Relaxed structures: PtCu3

In PtCu3, every Cu atom was replaced by Ni or Ag. Each began in the structure of PtCu3, and the atoms and the lattice relaxed within its symmetry.

PtCu3 (Pm-3m), relaxed in WC (GPAW):
{"group": "Pm-3m", "cell": {"a": 3.684}, "sites": [["Cu", "3c", 0, 0.5, 0.5], ["Pt", "1a", 0, 0, 0]]}

PtNi3 (Pm-3m), spin-polarized, relaxed in WC (GPAW):
{"group": "Pm-3m", "cell": {"a": 3.611}, "sites": [["Ni", "3c", 0, 0.5, 0.5], ["Pt", "1a", 0, 0, 0]]}

PtNi3 (Pm-3m), held on the lattice of PtCu3, spin-polarized, relaxed in PBE (VASP):
{"group": "Pm-3m", "cell": {"a": 3.73}, "sites": [["Ni", "3c", 0, 0.5, 0.5], ["Pt", "1a", 0, 0, 0]]}

PtNi3 (Pm-3m), held on the lattice of PtCu3, spin-polarized, relaxed in WC (GPAW):
{"group": "Pm-3m", "cell": {"a": 3.685}, "sites": [["Ni", "3c", 0, 0.5, 0.5], ["Pt", "1a", 0, 0, 0]]}

PtNi3 (Pm-3m), held on the lattice of PtCu3, spin-polarized, relaxed in r2SCAN (VASP):
{"group": "Pm-3m", "cell": {"a": 3.689}, "sites": [["Ni", "3c", 0, 0.5, 0.5], ["Pt", "1a", 0, 0, 0]]}
